Relaxed structures: TaNbAsP

A uniaxial stress strained TaNbAsP along [100]. Positive strain is tensile. Indices refer to the conventional cell of the ordered crystal (Imm2). The atoms and the rest of the lattice relaxed, so that the only stress is the imposed one.

TaNbAsP (Imm2), -3% uniaxial strain along [100], relaxed in PBEsol (GPAW):
{"group": "Imm2", "cell": {"a": 3.26, "b": 3.43, "c": 11.55}, "sites": [["As", "2b", 0, 0.5, 0.6659], ["Nb", "2a", 0, 0, 0.4965], ["P", "2a", 0, 0, 0.9182], ["Ta", "2b", 0, 0.5, 0.2542]]}

TaNbAsP (Imm2), -1.5% uniaxial strain along [100], relaxed in PBEsol (GPAW):
{"group": "Imm2", "cell": {"a": 3.311, "b": 3.409, "c": 11.507}, "sites": [["As", "2a", 0, 0, 0.6664], ["Nb", "2b", 0, 0.5, 0.4959], ["P", "2b", 0, 0.5, 0.9179], ["Ta", "2a", 0, 0, 0.2545]]}

TaNbAsP (Imm2), +1.5% uniaxial strain along [100], relaxed in PBEsol (GPAW):
{"group": "Imm2", "cell": {"a": 3.368, "b": 3.411, "c": 11.427}, "sites": [["As", "2b", 0, 0.5, 0.8325], ["Nb", "2a", 0, 0, 0.5052], ["P", "2a", 0, 0, 0.0825], ["Ta", "2b", 0, 0.5, 0.2451]]}

TaNbAsP (Imm2), +3% uniaxial strain along [100], relaxed in PBEsol (GPAW):
{"group": "Imm2", "cell": {"a": 3.348, "b": 3.462, "c": 11.392}, "sites": [["As", "2a", 0, 0, 0.8319], ["Nb", "2b", 0, 0.5, 0.5057], ["P", "2b", 0, 0.5, 0.0828], ["Ta", "2a", 0, 0, 0.2449]]}

TaNbAsP (Imm2), +3% uniaxial strain along [100], other dimensions held, relaxed in PBEsol (GPAW):
{"group": "Imm2", "cell": {"a": 3.389, "b": 3.462, "c": 11.465}, "sites": [["As", "2a", 0, 0, 0.8321], ["Nb", "2b", 0, 0.5, 0.5055], ["P", "2b", 0, 0.5, 0.0828], ["Ta", "2a", 0, 0, 0.2449]]}
